Relaxed structures: MgCd2Zn3Te6

One point defect at a time was put into MgCd2Zn3Te6: Zn vacancy (site 2 of 3); Te vacancy (site 4 of 6); Te vacancy (site 6 of 6). The perfect cell has 24 atoms. Its lattice was held, and the atoms relaxed.

MgCd2Zn3Te6 (Pmm2), relaxed in r2SCAN+D3(BJ)-ATM:
{"group": "Pmm2", "cell": {"a": 4.431, "b": 4.435, "c": 19.0}, "sites": [["Cd", "1c", 0.5, 0, 0.0025], ["Cd", "1c", 0.5, 0, 0.3377], ["Mg", "1b", 0, 0.5, 0.825], ["Te", "1a", 0, 0, 0.247], ["Te", "1a", 0, 0, 0.5824], ["Te", "1a", 0, 0, 0.9117], ["Te", "1d", 0.5, 0.5, 0.093], ["Te", "1d", 0.5, 0.5, 0.4282], ["Te", "1d", 0.5, 0.5, 0.7374], ["Zn", "1b", 0, 0.5, 0.1701], ["Zn", "1b", 0, 0.5, 0.5052], ["Zn", "1c", 0.5, 0, 0.6599]]}

A neutral Zn vacancy (site 2 of 3) in MgCd2Zn3Te6 (Pmm2), 24-atom cell, spin-polarized, relaxed in r2SCAN:
23
Lattice="-4.4516 4.4554 0 -4.4516 -4.4554 0 4.4516 0 19.0962" pbc="T T T"
Cd -4.452 0 0.048
Cd 0 0 0.048
Te -4.45 -2.228 1.798
Te -4.453 2.228 1.798
Zn -2.226 -2.228 3.3
Zn -2.226 2.228 3.29
Te -6.677 -0.005 4.784
Te -2.226 0.005 4.784
Cd -4.452 0 6.572
Cd 0 0 6.572
Te -4.381 -2.228 8.304
Te -4.522 2.228 8.304
Zn -2.226 2.228 9.629
Te -2.226 -0.037 11.017
Te 2.226 0.037 11.017
Zn -4.452 0 12.475
Zn 0 0 12.475
Te 0.003 -2.228 14.006
Te -0.003 2.228 14.006
Mg -2.226 -2.228 15.703
Mg -2.226 2.228 15.707
Te -2.226 -0.001 17.393
Te 2.226 0.001 17.393

A neutral Zn vacancy (site 2 of 3) in MgCd2Zn3Te6 (Pmm2), 24-atom cell, spin-polarized, relaxed in PBEsol:
23
Lattice="-4.4151 4.4193 0 -4.4151 -4.4193 0 4.4151 0 18.936" pbc="T T T"
Cd -4.415 0 0.064
Cd 0 0 0.064
Te -4.411 -2.21 1.802
Te -4.42 2.21 1.802
Zn -2.208 -2.21 3.307
Zn -2.208 2.21 3.284
Te -6.623 -0.01 4.782
Te -2.208 0.01 4.782
Cd -4.415 0 6.554
Cd 0 0 6.554
Te -4.286 -2.21 8.286
Te -4.545 2.21 8.286
Zn -2.208 2.21 9.515
Te -2.208 -0.079 10.856
Te 2.208 0.079 10.856
Zn -4.415 0 12.318
Zn 0 0 12.318
Te 0.012 -2.21 13.835
Te -0.012 2.21 13.835
Mg -2.208 -2.21 15.545
Mg -2.208 2.21 15.568
Te -2.208 -0.006 17.264
Te 2.208 0.006 17.264

A neutral Zn vacancy (site 2 of 3) in MgCd2Zn3Te6 (Pmm2), 24-atom cell, spin-polarized, relaxed in r2SCAN+D3(BJ)-ATM:
23
Lattice="-4.4311 4.4348 0 -4.4311 -4.4348 0 4.4311 0 19.0003" pbc="T T T"
Cd -4.431 0 0.048
Cd 0 0 0.048
Te -4.428 -2.217 1.796
Te -4.434 2.217 1.796
Zn -2.216 -2.217 3.297
Zn -2.216 2.217 3.28
Te -6.647 -0.008 4.775
Te -2.216 0.008 4.775
Cd -4.431 0 6.558
Cd 0 0 6.558
Te -4.332 -2.217 8.292
Te -4.53 2.217 8.292
Zn -2.216 2.217 9.572
Te -2.216 -0.056 10.937
Te 2.216 0.056 10.937
Zn -4.431 0 12.395
Zn 0 0 12.395
Te 0.007 -2.217 13.919
Te -0.007 2.217 13.919
Mg -2.216 -2.217 15.61
Mg -2.216 2.217 15.622
Te -2.216 -0.003 17.3
Te 2.216 0.003 17.3

A neutral Te vacancy (site 4 of 6) in MgCd2Zn3Te6 (Pmm2), 24-atom cell, relaxed in r2SCAN:
23
Lattice="-4.4516 4.4554 0 -4.4516 -4.4554 0 4.4516 0 19.0962" pbc="T T T"
Te -4.467 2.391 1.647
Te -4.467 -2.111 1.723
Zn -2.214 -2.141 3.204
Zn -2.268 2.315 3.204
Te -6.679 0.063 4.723
Te -2.255 0.063 4.723
Cd -4.467 -0.07 6.528
Cd -0.015 -0.065 6.478
Te -4.467 -2.334 8.283
Te -4.467 2.165 8.283
Zn -2.248 -2.362 9.804
Zn -2.234 2.094 9.804
Te -2.385 -0.155 11.354
Te 2.355 -0.155 11.354
Zn -0.015 -0.675 12.209
Zn -4.467 -0.624 13.542
Te -0.015 -2.312 14.2
Mg -2.496 -1.849 15.512
Mg -1.986 2.607 15.512
Te -2.189 0.336 17.227
Te 2.159 0.336 17.227
Cd -0.015 -4.239 18.953
Cd -0.015 0.098 19.05

A neutral Te vacancy (site 4 of 6) in MgCd2Zn3Te6 (Pmm2), 24-atom cell, relaxed in PBEsol:
23
Lattice="-4.4151 4.4193 0 -4.4151 -4.4193 0 4.4151 0 18.936" pbc="T T T"
Te -4.43 2.368 1.62
Te -4.43 -2.102 1.711
Zn -2.191 -2.131 3.175
Zn -2.254 2.288 3.175
Te -6.621 0.056 4.691
Te -2.239 0.056 4.691
Cd -0.015 -0.058 6.423
Cd -4.43 -0.069 6.482
Te -4.43 -2.316 8.226
Te -4.43 2.154 8.22
Zn -2.224 -2.338 9.734
Zn -2.221 2.081 9.734
Te -2.381 -0.15 11.281
Te 2.351 -0.15 11.281
Zn -0.015 -0.682 12.135
Zn -4.43 -0.583 13.368
Te -0.015 -2.318 14.108
Mg -2.547 -1.826 15.35
Mg -1.898 2.593 15.35
Te -2.168 0.337 17.08
Te 2.138 0.337 17.08
Cd -0.015 -4.202 18.781
Cd -0.015 0.082 18.884

A neutral Te vacancy (site 4 of 6) in MgCd2Zn3Te6 (Pmm2), 24-atom cell, relaxed in r2SCAN+D3(BJ)-ATM:
23
Lattice="-4.4311 4.4348 0 -4.4311 -4.4348 0 4.4311 0 19.0003" pbc="T T T"
Te -4.446 2.378 1.629
Te -4.446 -2.109 1.715
Zn -2.2 -2.133 3.185
Zn -2.262 2.302 3.185
Te -6.646 0.062 4.701
Te -2.247 0.062 4.701
Cd -0.015 -0.06 6.447
Cd -4.446 -0.071 6.503
Te -4.446 2.161 8.249
Te -4.446 -2.322 8.257
Zn -2.233 -2.34 9.768
Zn -2.228 2.094 9.768
Te -2.38 -0.143 11.316
Te 2.35 -0.143 11.316
Zn -0.015 -0.662 12.173
Zn -4.446 -0.62 13.451
Te -0.015 -2.31 14.142
Mg -2.516 -1.847 15.412
Mg -1.945 2.588 15.412
Te -2.175 0.328 17.125
Te 2.145 0.328 17.125
Cd -0.015 -4.22 18.841
Cd -0.015 0.083 18.947

A neutral Te vacancy (site 6 of 6) in MgCd2Zn3Te6 (Pmm2), 24-atom cell, relaxed in r2SCAN:
23
Lattice="-4.4516 4.4554 0 -4.4516 -4.4554 0 4.4516 0 19.0962" pbc="T T T"
Cd -4.838 -3.851 0.371
Cd -4.84 -0.622 0.379
Te -4.393 2.226 1.509
Zn -1.845 2.229 2.397
Zn -1.459 -2.227 3.569
Te -6.502 -0.14 4.445
Te -2.05 0.142 4.443
Cd -4.3 -0.01 6.272
Cd 0.151 0.011 6.272
Te -4.417 2.228 8.049
Te -4.39 -2.227 8.055
Zn -2.205 -2.228 9.61
Zn -2.203 2.228 9.586
Te -2.261 0.006 11.123
Te 2.19 -0.006 11.123
Zn -4.51 0.034 12.677
Zn -0.059 -0.034 12.677
Te -0.111 2.228 14.148
Te -0.14 -2.228 14.256
Mg -2.294 2.228 15.933
Mg -2.465 -2.228 15.997
Te -2.557 0.047 17.677
Te 1.888 -0.048 17.678
